Tetragonal CoNi3Cu4 from first principles

The starting structure is that of PtNi3 (Pm-3m), with Pt replaced by equal parts of Co and Cu and half of the Ni replaced by Cu in one ordered arrangement.

How was it computed?
r2SCAN: meta-GGA DFT (VASP), gave the structure
PBEsol: plane-wave DFT (VASP), relaxed for itself
PBEsol+SOC: plane-wave DFT (VASP), at the r2SCAN geometry

Computing times, on virtual CPUs of a shared Intel Xeon server
Method | k-points | One run
r2SCAN (VASP) | 10×10×5 | 4 min on 16 CPUs
PBEsol (VASP) | 10×10×5 | 2.1 min on 4 CPUs
PBEsol+SOC (VASP) | 10×10×5 | 3.5 min on 16 CPUs
revTPSS (VASP) | 10×10×5 | 22 min on 6 CPUs
OFR2 (VASP) | 10×10×5 | 2.5 min on 8 CPUs
One run is the wall time to compute the 8-atom cell from scratch, at fixed geometry with those k-points, plus any analysis of its bands, orbitals and charges, which differs between methods.

r2SCAN tends to overstate a metal's moments. Optical values are for the mean permittivity over polarisations, from direct transitions, broadened by 0.1 eV or more, and lack excitons, local fields and phonons. They have a k-mesh of their own (18×18×10), which can leave them a few per cent off. Free electrons have Gaussian fillings of 0.2 eV here, and an assumed damping of 0.1 eV. In tests on known metals, the reflectance of orange or red light was typically 5 points off, but up to 30 in coloured ones such as copper and gold. In tests on known crystals, the index and extinction at 193 nm were typically 0.1 off, and at times 0.6. The spins were started parallel, and another order may lie lower.

Where are the atoms?
data_CoNi3Cu4
_symmetry_space_group_name_H-M 'P4mm'
_symmetry_Int_Tables_number 99
_cell_length_a 3.522
_cell_length_b 3.522
_cell_length_c 7.119
_cell_angle_alpha 90
_cell_angle_beta 90
_cell_angle_gamma 90
loop_
_atom_site_label
_atom_site_fract_x
_atom_site_fract_y
_atom_site_fract_z
Co1 0 0 0.0098
Ni1 0 0.5 0.2442
Ni2 0.5 0.5 0.0073
Cu1 0 0.5 0.7519
Cu2 0.5 0.5 0.495
Cu3 0 0 0.4956

What does the calculation predict?
Property | r2SCAN | PBEsol | PBEsol+SOC
Formation energy (eV/atom) | 0.038 | 0.036 | n/a
Spin moment per atom (μB) | 0.44 | 0.39 | 0.39
Volume per atom (Å³) | 11.04 | 10.85 | n/a
Reflectance at 589 nm (%) | 67.7 | 68.1 | n/a
Refractive index at 589 nm | 2.10 | 2.07 | n/a
Extinction coefficient at 193 nm | 1.98 | 1.91 | n/a

It has no band gap in r2SCAN, and the states at the Fermi level are mainly Ni d and Co d. The hybrid HSE06 in the program VASP has no result, as it failed a test of convergence.

What is known of its stability?
At 0 K, the machine-learned potential MACE-MPA-0 finds no imaginary vibration in a supercell of 32 atoms. In r2SCAN it is unstable against its elements.